Relaxed structures: ZrNb7

Biaxial strain was applied to ZrNb7 in the (100) plane. Positive strain is tensile. Indices refer to the conventional cell of the ordered crystal (P2/m). On the cubic axes of the simpler crystal in which Zr and Nb aren't told apart, (100) is of the type {332}. The atoms and the rest of the lattice relaxed, so that the only stress is the imposed one.

ZrNb7 (P2/m), -0.75% biaxial strain in the (100) plane, relaxed in PBEsol (GPAW):
{"group": "P2/m", "cell": {"a": 2.922, "b": 9.168, "c": 5.411, "beta": 99.85}, "sites": [["Nb", "1c", 0, 0, 0.5], ["Nb", "1e", 0.5, 0.5, 0], ["Nb", "1f", 0, 0.5, 0.5], ["Nb", "4o", 0.2405, 0.2566, 0.2532], ["Zr", "1d", 0.5, 0, 0]]}

ZrNb7 (P2/m), -1.5% biaxial strain in the (100) plane, relaxed in PBEsol (GPAW):
{"group": "P2/m", "cell": {"a": 2.956, "b": 9.099, "c": 5.37, "beta": 99.87}, "sites": [["Nb", "1c", 0, 0, 0.5], ["Nb", "1e", 0.5, 0.5, 0], ["Nb", "1f", 0, 0.5, 0.5], ["Nb", "4o", 0.2408, 0.2567, 0.2534], ["Zr", "1d", 0.5, 0, 0]]}

ZrNb7 (P2/m), -2.25% biaxial strain in the (100) plane, relaxed in PBEsol (GPAW):
{"group": "P2/m", "cell": {"a": 2.993, "b": 9.029, "c": 5.329, "beta": 100.0}, "sites": [["Nb", "1c", 0, 0, 0.5], ["Nb", "1e", 0.5, 0.5, 0], ["Nb", "1f", 0, 0.5, 0.5], ["Nb", "4o", 0.2415, 0.2568, 0.2537], ["Zr", "1d", 0.5, 0, 0]]}

ZrNb7 (P2/m), -2.25% biaxial strain in the (100) plane, other dimensions held, relaxed in PBEsol (GPAW):
{"group": "P2/m", "cell": {"a": 2.887, "b": 9.029, "c": 5.329, "beta": 99.56}, "sites": [["Nb", "1c", 0, 0, 0.5], ["Nb", "1e", 0.5, 0.5, 0], ["Nb", "1f", 0, 0.5, 0.5], ["Nb", "4o", 0.2428, 0.2559, 0.2529], ["Zr", "1d", 0.5, 0, 0]]}
